Relaxed structures: LuVO4

Films of LuVO4 with (100) faces were cut to different thicknesses. Each has the bulk's composition, and bare surfaces. The in-plane lattice was held at the bulk's, and all atoms relaxed.

The (100) surface of LuVO4 (I41/amd), 3.5 Å film, relaxed in HSE06:
12
Lattice="7.0357 0 0 0 6.2102 0 0 0 15.6259" pbc="T T F"
O 3.518 5.063 6.566
O 0 5.805 6.566
O 2.226 1.142 7.813
O 4.809 1.142 7.813
Lu 0 1.416 7.813
Lu 3.518 3.242 7.813
O 1.291 3.516 7.813
O 5.744 3.516 7.813
V 0 4.685 7.813
V 3.518 6.183 7.813
O 3.518 5.063 9.06
O 0 5.805 9.06

The (100) surface of LuVO4 (I41/amd), 3.5 Å film, relaxed in PBEsol:
12
Lattice="7.0066 0 0 0 6.1757 0 0 0 15.6259" pbc="T T F"
O 3.503 4.993 6.56
O 0 5.815 6.56
O 2.209 1.136 7.813
O 4.798 1.136 7.813
Lu 0 1.43 7.813
Lu 3.503 3.202 7.813
O 1.295 3.496 7.813
O 5.712 3.496 7.813
V 0 4.678 7.813
V 3.503 6.13 7.813
O 3.503 4.993 9.066
O 0 5.815 9.066

The (100) surface of LuVO4 (I41/amd), 3.5 Å film, relaxed in r2SCAN:
12
Lattice="7.016 0 0 0 6.2151 0 0 0 15.6259" pbc="T T F"
O 3.508 5.041 6.559
O 0 5.836 6.559
O 2.214 1.143 7.813
O 4.802 1.143 7.813
Lu 0 1.429 7.813
Lu 3.508 3.232 7.813
O 1.294 3.519 7.813
O 5.722 3.519 7.813
V 0 4.702 7.813
V 3.508 6.174 7.813
O 3.508 5.041 9.067
O 0 5.836 9.067

The (100) surface of LuVO4 (I41/amd), 7.0 Å film, relaxed in HSE06:
24
Lattice="7.0357 0 0 0 6.2102 0 0 0 19.1291" pbc="T T F"
O 3.518 5.054 6.548
O 0 5.813 6.548
O 2.22 1.115 7.675
O 4.816 1.115 7.675
O 1.298 3.543 7.675
O 5.738 3.543 7.675
V 0 4.673 7.721
V 3.518 6.194 7.721
Lu 0 1.535 7.906
Lu 3.518 3.123 7.906
O 3.518 5.138 9.102
O 0 5.729 9.102
O 0 2.033 10.028
O 3.518 2.624 10.028
Lu 0 0.018 11.223
Lu 3.518 4.64 11.223
V 3.518 1.568 11.408
V 0 3.089 11.408
O 2.22 0.438 11.455
O 4.816 0.438 11.455
O 1.298 4.22 11.455
O 5.738 4.22 11.455
O 0 1.949 12.581
O 3.518 2.708 12.581

The (100) surface of LuVO4 (I41/amd), 7.0 Å film, relaxed in PBEsol:
24
Lattice="7.0066 0 0 0 6.1757 0 0 0 19.1291" pbc="T T F"
O 3.503 4.986 6.55
O 0 5.821 6.55
O 2.199 1.116 7.678
O 4.808 1.116 7.678
O 1.304 3.516 7.678
O 5.702 3.516 7.678
V 0 4.657 7.726
V 3.503 6.151 7.726
Lu 0 1.535 7.906
Lu 3.503 3.097 7.906
O 3.503 5.097 9.116
O 0 5.71 9.116
O 0 2.01 10.013
O 3.503 2.622 10.013
Lu 0 0.009 11.223
Lu 3.503 4.623 11.223
V 3.503 1.569 11.403
V 0 3.063 11.403
O 2.199 0.428 11.451
O 4.808 0.428 11.451
O 1.304 4.203 11.451
O 5.702 4.203 11.451
O 0 1.898 12.58
O 3.503 2.733 12.58

The (100) surface of LuVO4 (I41/amd), 7.0 Å film, relaxed in r2SCAN:
24
Lattice="7.016 0 0 0 6.2151 0 0 0 19.1291" pbc="T T F"
O 3.508 5.035 6.547
O 0 5.842 6.547
O 2.205 1.12 7.679
O 4.811 1.12 7.679
O 1.303 3.541 7.679
O 5.713 3.541 7.679
V 0 4.684 7.725
V 3.508 6.193 7.725
Lu 0 1.541 7.904
Lu 3.508 3.12 7.904
O 3.508 5.134 9.113
O 0 5.742 9.113
O 0 2.027 10.016
O 3.508 2.634 10.016
Lu 0 0.012 11.225
Lu 3.508 4.649 11.225
V 3.508 1.576 11.404
V 0 3.085 11.404
O 2.205 0.434 11.45
O 4.811 0.434 11.45
O 1.303 4.228 11.45
O 5.713 4.228 11.45
O 0 1.927 12.582
O 3.508 2.734 12.582

The (100) surface of LuVO4 (I41/amd), 10.5 Å film, relaxed in HSE06:
36
Lattice="7.0357 0 0 0 6.2102 0 0 0 22.6324" pbc="T T F"
O 3.518 5.048 6.555
O 0 5.82 6.555
O 2.221 1.121 7.679
O 4.814 1.121 7.679
O 1.296 3.537 7.679
O 5.739 3.537 7.679
V 0 4.671 7.729
V 3.518 6.197 7.729
Lu 0 1.511 7.879
Lu 3.518 3.147 7.879
O 3.518 5.157 9.109
O 0 5.711 9.109
O 0 2.01 10.017
O 3.518 2.647 10.017
O 2.212 0.485 11.316
O 4.823 0.485 11.316
V 3.518 1.556 11.316
V 0 3.102 11.316
O 1.306 4.173 11.316
O 5.73 4.173 11.316
Lu 3.518 4.685 11.316
Lu 0 6.182 11.316
O 0 2.01 12.616
O 3.518 2.647 12.616
O 3.518 5.157 13.524
O 0 5.711 13.524
Lu 0 1.511 14.754
Lu 3.518 3.147 14.754
V 0 4.671 14.903
V 3.518 6.197 14.903
O 2.221 1.121 14.953
O 4.814 1.121 14.953
O 1.296 3.537 14.953
O 5.739 3.537 14.953
O 3.518 5.048 16.077
O 0 5.82 16.077

The (100) surface of LuVO4 (I41/amd), 10.5 Å film, relaxed in PBEsol:
36
Lattice="7.0066 0 0 0 6.1757 0 0 0 22.6324" pbc="T T F"
O 3.503 4.981 6.562
O 0 5.826 6.562
O 2.201 1.122 7.69
O 4.806 1.122 7.69
O 1.302 3.51 7.69
O 5.704 3.51 7.69
V 0 4.655 7.741
V 3.503 6.153 7.741
Lu 0 1.514 7.888
Lu 3.503 3.117 7.888
O 3.503 5.117 9.131
O 0 5.691 9.131
O 0 1.984 10.009
O 3.503 2.647 10.009
O 2.188 0.469 11.316
O 4.819 0.469 11.316
V 3.503 1.547 11.316
V 0 3.085 11.316
O 1.315 4.163 11.316
O 5.691 4.163 11.316
Lu 3.503 4.658 11.316
Lu 0 6.149 11.316
O 0 1.984 12.624
O 3.503 2.647 12.624
O 3.503 5.117 13.501
O 0 5.691 13.501
Lu 0 1.514 14.744
Lu 3.503 3.117 14.744
O 2.201 1.122 14.943
O 4.806 1.122 14.943
O 1.302 3.51 14.943
O 5.704 3.51 14.943
V 0 4.655 14.892
V 3.503 6.153 14.892
O 3.503 4.981 16.07
O 0 5.826 16.07

The (100) surface of LuVO4 (I41/amd), 10.5 Å film, relaxed in r2SCAN:
36
Lattice="7.016 0 0 0 6.2151 0 0 0 22.6324" pbc="T T F"
O 3.508 5.029 6.558
O 0 5.847 6.558
O 2.206 1.126 7.689
O 4.81 1.126 7.689
O 1.302 3.535 7.689
O 5.714 3.535 7.689
V 0 4.682 7.737
V 3.508 6.195 7.737
Lu 0 1.52 7.883
Lu 3.508 3.141 7.883
O 3.508 5.153 9.125
O 0 5.723 9.125
O 0 2.003 10.01
O 3.508 2.658 10.01
O 2.194 0.477 11.316
O 4.822 0.477 11.316
V 3.508 1.557 11.316
V 0 3.105 11.316
O 1.314 4.184 11.316
O 5.702 4.184 11.316
Lu 3.508 4.688 11.316
Lu 0 6.188 11.316
O 0 2.003 12.623
O 3.508 2.658 12.623
O 3.508 5.153 13.507
O 0 5.723 13.507
Lu 0 1.52 14.749
Lu 3.508 3.141 14.749
O 2.206 1.126 14.944
O 4.81 1.126 14.944
O 1.302 3.535 14.944
O 5.714 3.535 14.944
V 0 4.682 14.896
V 3.508 6.195 14.896
O 3.508 5.029 16.075
O 0 5.847 16.075
